Monoclinic CuAgSbO3 from first principles

CuAgSbO3 was derived from Ag2BiO3 (Pc) by replacing 50% of the Ag by Cu in an ordered pattern, then replacing Bi by Sb.

We optimised the atoms and lattice with plane-wave PBEsol in our DFT code, keeping the symmetry. We then ran G0W0@r2SCAN (VASP) and the hybrid HSE12s+SOC (our DFT code) on the result.

Computing times, on virtual CPUs of a shared AMD EPYC server
Method | k-points | One run
PBEsol (our DFT code) | 4×3×4 | 2.4 min on 1 CPU
r2SCAN (our DFT code) | 4×3×4 | 62 s on 2 CPUs
HSE12s+SOC (our DFT code) | 3×3×3 | 6.7 min on 12 CPUs
HSE06 (our DFT code) | 3×3×3 | 82 s on 4 CPUs
HSE06 (VASP) | 2×2×2 | not given
G0W0@r2SCAN (VASP) | 2×2×2 | not given
evGW@r2SCAN (VASP) | 2×2×2 | not given
One run is the wall time to compute the 24-atom cell from scratch, at fixed geometry with those k-points, plus any analysis of its bands, orbitals and charges, which differs between methods. Semilocal runs correct the energies, forces and stresses of HSE12s+SOC (our DFT code) and HSE06 (our DFT code) for a coarse k-mesh, and a single run's time leaves them out.

The G0W0@r2SCAN k-mesh misses a band edge, which was reached by a step of 0.41 eV along the PBEsol bands. HSE12s is a refit of the screened hybrid HSE06, with more exact exchange of half the range.

data_CuAgSbO3
_symmetry_space_group_name_H-M 'Pc'
_symmetry_Int_Tables_number 7
_cell_length_a 5.982
_cell_length_b 5.901
_cell_length_c 10.219
_cell_angle_alpha 90
_cell_angle_beta 119.33
_cell_angle_gamma 90
loop_
_atom_site_label
_atom_site_fract_x
_atom_site_fract_y
_atom_site_fract_z
O1 0.7145 0.0973 0.3118
O2 0.3727 0.5319 0.3406
O3 0.2712 0.0817 0.6632
O4 0.6832 0.6272 0.2003
O5 0.4953 0.0458 0.9864
O6 0.9223 0.296 0.0179
Ag1 0.0118 0.341 0.4954
Cu1 0.4598 0.2749 0.465
Cu2 0.026 0.578 0.2704
Ag2 0.0166 0.0982 0.2453
Sb1 0.597 0.2123 0.8433
Sb2 0.3902 0.2257 0.1211

Band gap (eV): PBEsol gives 1.14, G0W0@r2SCAN gives 2.01, HSE12s+SOC gives 2.72
Formation energy (eV/atom): PBEsol gives −0.779
Volume per atom (Å³): PBEsol gives 13.10
Bulk modulus (GPa): PBEsol gives 77

In PBEsol the valence edge is mainly Cu d and O p. evGW@r2SCAN tends to overestimate gaps. The self-consistent evGW@r2SCAN in the program VASP gives a band gap of 2.43 eV.

At 0 K, PBEsol finds no imaginary vibration at the zone centre.